Relaxed structures: InGa3Se3S

One point defect at a time was put into InGa3Se3S: Se vacancy (site 1 of 3); Se vacancy (site 3 of 3). The perfect cell has 32 atoms. Its lattice was held, and the atoms relaxed.

A neutral Se vacancy (site 1 of 3) in InGa3Se3S (P3m1), 32-atom cell, relaxed in PBE+D3(BJ) (VASP):
{"group": "P3m1", "cell": {"a": 7.569, "c": 16.032}, "sites": [["Ga", "1a", 0, 0, 0.1788], ["Ga", "1a", 0, 0, 0.3317], ["Ga", "1b", "1/3", "2/3", 0.6623], ["Ga", "3d", 0.0002, 0.5001, 0.1773], ["Ga", "3d", 0.3281, 0.164, 0.6639], ["Ga", "3d", 0.5002, 0.0005, 0.3304], ["In", "1b", "1/3", "2/3", 0.8251], ["In", "3d", 0.2932, 0.1466, 0.8292], ["S", "1b", "1/3", "2/3", 0.3926], ["S", "3d", 0.3341, 0.167, 0.3933], ["Se", "1a", 0, 0, 0.5857], ["Se", "1b", "1/3", "2/3", 0.1044], ["Se", "3d", 0.3318, 0.1659, 0.1045], ["Se", "3d", 0.5007, 0.0014, 0.5911], ["Se", "3d", 0.5018, 0.0037, 0.9124]]}

A neutral Se vacancy (site 3 of 3) in InGa3Se3S (P3m1), 32-atom cell, relaxed in PBE+D3(BJ) (VASP):
{"group": "P3m1", "cell": {"a": 7.569, "c": 16.032}, "sites": [["Ga", "1a", 0, 0, 0.6618], ["Ga", "1c", "2/3", "1/3", 0.1756], ["Ga", "1c", "2/3", "1/3", 0.3283], ["Ga", "3d", 0.0005, 0.5003, 0.6632], ["Ga", "3d", 0.1531, 0.3062, 0.1763], ["Ga", "3d", 0.1642, 0.3283, 0.3314], ["In", "1a", 0, 0, 0.8249], ["In", "3d", 0.0007, 0.5003, 0.8266], ["S", "1a", 0, 0, 0.3979], ["S", "3d", 0.5004, 0.0007, 0.3914], ["Se", "1c", "2/3", "1/3", 0.59], ["Se", "1c", "2/3", "1/3", 0.9149], ["Se", "3d", 0.0027, 0.5013, 0.1063], ["Se", "3d", 0.1657, 0.3313, 0.9155], ["Se", "3d", 0.1671, 0.3342, 0.5892]]}
